Relaxed structures: CaTiF6

Films of CaTiF6 with (100) faces were cut to different thicknesses. Each has the bulk's composition, and bare surfaces. The in-plane lattice was held at the bulk's, and all atoms relaxed.

The (100) surface of CaTiF6 (C2/m), 4.1 Å film, relaxed in HSE06 (our DFT code):
8
Lattice="5.8348 0 0 0 5.8357 0 0 0 16.737" pbc="T T F"
F 0.02 0 6.573
Ti 0 0 8.368
F 1.358 1.358 8.382
F 4.477 1.358 8.355
Ca 2.917 2.918 8.368
F 1.358 4.478 8.382
F 4.477 4.478 8.355
F 5.814 0 10.164

The (100) surface of CaTiF6 (C2/m), 4.1 Å film, relaxed in PBEsol (our DFT code):
8
Lattice="5.8158 0 0 0 5.8168 0 0 0 16.737" pbc="T T F"
F 0.038 0 6.567
F 4.454 1.361 8.342
F 4.454 4.455 8.342
Ti 0 0 8.368
F 1.361 1.361 8.394
Ca 2.908 2.908 8.368
F 1.361 4.455 8.394
F 5.778 0 10.17

The (100) surface of CaTiF6 (C2/m), 4.1 Å film, relaxed in r2SCAN (our DFT code):
8
Lattice="5.8272 0 0 0 5.8282 0 0 0 16.737" pbc="T T F"
F 0.03 0 6.565
F 4.467 1.36 8.348
F 4.467 4.468 8.348
Ti 0 0 8.368
F 1.36 1.36 8.389
Ca 2.914 2.914 8.368
F 1.36 4.468 8.389
F 5.797 0 10.172

The (100) surface of CaTiF6 (C2/m), 4.1 Å film, relaxed in r2SCAN+rVV10 (our DFT code):
8
Lattice="5.8086 0 0 0 5.8099 0 0 0 16.737" pbc="T T F"
F 0.023 0 6.565
Ti 0 0 8.368
F 1.357 1.357 8.384
F 4.451 1.357 8.353
Ca 2.904 2.905 8.368
F 1.357 4.453 8.384
F 4.451 4.453 8.353
F 5.786 0 10.172

The (100) surface of CaTiF6 (C2/m), 4.1 Å film, relaxed in optB88-vdW (SIESTA):
8
Lattice="5.8551 0 0 0 5.8607 0 0 0 16.737" pbc="T T F"
F 0.022 0 6.549
Ti 0 0 8.368
F 1.372 1.372 8.384
F 4.483 1.372 8.353
Ca 2.928 2.93 8.368
F 1.372 4.488 8.384
F 4.483 4.488 8.353
F 5.834 0 10.188

The (100) surface of CaTiF6 (C2/m), 8.2 Å film, relaxed in HSE06 (our DFT code):
16
Lattice="5.8348 0 0 0 5.8357 0 0 0 20.8493" pbc="T T F"
F 0.009 0 6.401
Ti 0 0 8.157
F 4.5 1.335 8.249
F 4.5 4.501 8.249
F 1.335 1.335 8.261
F 1.335 4.501 8.261
Ca 2.919 2.918 8.584
F 5.826 0 10.098
F 2.926 2.918 10.751
Ca 5.834 0 12.266
F 1.583 1.583 12.588
F 4.252 1.583 12.6
F 1.583 4.253 12.588
F 4.252 4.252 12.6
Ti 2.917 2.918 12.692
F 2.908 2.918 14.449

The (100) surface of CaTiF6 (C2/m), 8.2 Å film, relaxed in PBEsol (our DFT code):
16
Lattice="5.8158 0 0 0 5.8168 0 0 0 20.8493" pbc="T T F"
F 0.016 0 6.397
Ti 0 0 8.16
F 4.477 1.338 8.249
F 4.477 4.479 8.249
F 1.337 1.338 8.271
F 1.337 4.479 8.271
Ca 2.909 2.908 8.597
F 5.799 0 10.106
F 2.924 2.908 10.743
Ca 5.814 0 12.253
F 1.571 1.571 12.579
F 4.246 1.571 12.601
F 1.571 4.246 12.579
F 4.246 4.246 12.601
Ti 2.908 2.908 12.689
F 2.892 2.908 14.452

The (100) surface of CaTiF6 (C2/m), 8.2 Å film, relaxed in r2SCAN (our DFT code):
16
Lattice="5.8272 0 0 0 5.8282 0 0 0 20.8493" pbc="T T F"
F 0.017 0 6.399
Ti 0 0 8.164
F 1.337 1.338 8.273
F 4.489 1.338 8.25
F 1.337 4.49 8.273
F 4.489 4.49 8.25
Ca 2.915 2.914 8.58
F 5.81 0 10.107
F 2.93 2.914 10.742
Ca 5.825 0 12.269
F 1.576 1.576 12.576
F 4.252 1.576 12.599
F 1.576 4.252 12.576
F 4.252 4.252 12.599
Ti 2.913 2.914 12.685
F 2.897 2.914 14.451

The (100) surface of CaTiF6 (C2/m), 8.2 Å film, relaxed in r2SCAN+rVV10 (our DFT code):
16
Lattice="5.8086 0 0 0 5.8099 0 0 0 20.8493" pbc="T T F"
F 0.01 0 6.403
Ti -0.001 0 8.168
F 1.335 1.336 8.274
F 4.472 1.336 8.259
F 1.335 4.474 8.274
F 4.472 4.474 8.259
Ca 2.905 2.905 8.584
F 5.797 0 10.108
F 2.916 2.905 10.741
Ca -0.001 0 12.265
F 1.57 1.569 12.575
F 4.241 1.569 12.59
F 1.57 4.241 12.575
F 4.241 4.241 12.59
Ti 2.905 2.905 12.682
F 2.894 2.905 14.446

The (100) surface of CaTiF6 (C2/m), 8.2 Å film, relaxed in optB88-vdW (SIESTA):
16
Lattice="5.8551 0 0 0 5.8607 0 0 0 20.8493" pbc="T T F"
F 5.848 0 6.345
Ti 0.001 0 8.127
F 1.35 1.35 8.229
F 4.507 1.35 8.24
F 1.35 4.511 8.229
F 4.507 4.511 8.24
Ca 2.927 2.93 8.592
F 0.009 0 10.091
F 2.918 2.93 10.759
Ca 0 0 12.258
F 1.577 1.581 12.62
F 4.276 1.58 12.609
F 1.577 4.28 12.62
F 4.276 4.28 12.609
Ti 2.927 2.93 12.723
F 2.935 2.93 14.504

The (100) surface of CaTiF6 (C2/m), 12.3 Å film, relaxed in r2SCAN+rVV10 (our DFT code):
24
Lattice="5.8086 0 0 0 5.8099 0 0 0 24.9617" pbc="T T F"
F 0.037 0 6.526
Ti 5.805 0 8.304
F 4.467 1.336 8.318
F 4.467 4.474 8.318
F 1.332 1.338 8.375
F 1.332 4.472 8.375
Ca 2.902 2.905 8.453
F 5.767 0 10.218
F 2.971 2.905 10.616
F 1.588 1.588 12.435
F 1.588 4.222 12.435
Ca 0 0 12.481
F 4.221 1.588 12.526
Ti 2.904 2.905 12.481
F 4.221 4.222 12.526
F 2.838 2.905 14.345
F 0.041 0 14.744
Ca 2.906 2.905 16.509
F 1.342 1.336 16.643
F 4.477 1.338 16.587
F 1.342 4.474 16.643
F 4.477 4.472 16.587
Ti 0.004 0 16.658
F 5.771 0 18.436

The (100) surface of CaTiF6 (C2/m), 12.3 Å film, relaxed in optB88-vdW (SIESTA) (doubtful: this method may have relaxed the cell to another structure than the given one):
24
Lattice="5.8551 0 0 0 5.8607 0 0 0 24.9617" pbc="T T F"
F 0.292 0 6.649
F 4.375 1.343 8.156
F 4.375 4.518 8.156
Ti 5.721 0 8.391
Ca 2.814 2.93 8.6
F 1.181 1.363 8.734
F 1.181 4.498 8.734
F 5.328 0 10.287
F 3.519 2.93 10.685
F 1.644 1.598 12.075
F 1.644 4.263 12.075
Ca 0 0 12.481
Ti 2.928 2.93 12.481
F 4.211 1.598 12.886
F 4.211 4.263 12.886
F 2.336 2.93 14.277
F 0.527 0 14.675
F 4.674 1.363 16.227
F 4.674 4.498 16.227
Ca 3.041 2.93 16.361
Ti 0.134 0 16.57
F 1.48 1.343 16.806
F 1.48 4.518 16.806
F 5.563 0 18.313
